Computed properties of IrNi2Si6 (Immm)

IrNi2Si6 was modelled from CoNi2Si6 (Immm; itself made from NiSi2 by substitution) by replacing Co by Ir.

How was it computed?
PBEsol: plane-wave DFT (GPAW), gave the structure
PET-OMat-S: machine-learned potential, relaxed for itself
optB86b-vdW: plane-wave DFT (VASP), relaxed for itself

Computing times, on virtual CPUs of a shared server
Method | k-points | One run
PBEsol (GPAW) | 8×8×8 | 2.8 min on 8 CPUs
optB86b-vdW (VASP) | 8×8×8 | not given
LAK (VASP) | 8×8×8 | not given
PET-OMat-S | n/a | under 1 s on 1 CPU
One run is the wall time to compute the 9-atom cell from scratch, at fixed geometry with those k-points, plus any analysis of its bands, orbitals and charges, which differs between methods.

The density of states is a broadened average over interpolated bands, and can be 20% or more from the value at the Fermi level itself. The properties listed below are for a state with no moment on Ni.

What does the calculation predict?
Property | Method and value
Formation energy (eV/atom) | PBEsol gives −0.510, PET-OMat-S gives −0.418, optB86b-vdW gives −0.410
Volume per atom (Å³) | PBEsol gives 13.77, PET-OMat-S gives 14.04, optB86b-vdW gives 13.99
Bulk modulus (GPa) | PET-OMat-S gives 163
Density of states at E_F (states/eV per atom) | PBEsol gives 0.16, optB86b-vdW gives 0.17

It has no band gap in PBEsol.

What is known of its stability?
At 0 K, PET-OMat-S finds no imaginary vibration in a supercell of 72 atoms.

Where are the atoms?
The crystal is orthorhombic (Immm). Its primitive cell in POSCAR format:
IrNi2Si6
1.0
-3.8838 0 0
0 5.4863 0
1.9419 -2.7431 -5.8162
Si Ir Ni
6 1 2
Direct
0.8283 0.0877 0.6566
0.5 0.2685 0
0.5 0.7315 0
0.1717 0.9123 0.3434
0.1717 0.4311 0.3434
0.8283 0.5689 0.6566
0 0 0
0.6697 0.6697 0.3393
0.3303 0.3303 0.6607